TaVNi6 (P21/m)

TaVNi6 was built from TaNi3 (Pmmn) by making a 2 + 2 superlattice of Ta and V (100) planes.

How was it computed?
We optimised the atoms and lattice with plane-wave r2SCAN in VASP, keeping the symmetry. For comparison we relaxed it with PBEsol (VASP) and the machine-learned potential PET-OMat-S.

Computing times, on virtual CPUs of a shared Intel Xeon server
Method | k-points | One run
r2SCAN (VASP) | 7×6×4 | not given
r2SCAN (GPAW) | 7×6×4 | 38 min on 8 CPUs
PBEsol (VASP) | 7×6×4 | not given
TM (VASP) | 7×6×4 | not given
PET-OMat-S | n/a | under 1 s on 1 CPU
One run is the wall time to compute the 16-atom cell from scratch, at fixed geometry with those k-points, plus any analysis of its bands, orbitals and charges, which differs between methods.

The properties listed below are for a state with no moment on Ni. The density of states is a broadened average over interpolated bands, and can be 20% or more from the value at the Fermi level itself.

Where are the atoms?
Monoclinic, P21/m (No. 11), with a = 4.427 Å, b = 5.003 Å, c = 8.296 Å, β = 90.0°
Ni 2e (0.824, 1/4, 0.379), 2e (0.173, 3/4, 0.131), 4f (0.337, 0.503, 0.380), 4f (0.341, 0.003, 0.869)
V 2e (0.154, 1/4, 0.624)
Ta 2e (0.152, 1/4, 0.125)

What is known of its stability?
At 0 K, PET-OMat-S finds no imaginary vibration in a supercell of 64 atoms.

What does the calculation predict?
Property | Method and value
Formation energy (eV/atom) | r2SCAN gives −0.264, PBEsol gives −0.311, PET-OMat-S gives −0.291
Volume per atom (Å³) | r2SCAN gives 11.48, PBEsol gives 11.36, PET-OMat-S gives 11.74
Bulk modulus (GPa) | PET-OMat-S gives 214
Density of states within 0.4 eV of E_F (states/eV per atom) | r2SCAN gives 0.72, PBEsol gives 0.75

It has no band gap in r2SCAN, and the states at the Fermi level are mainly Ni d.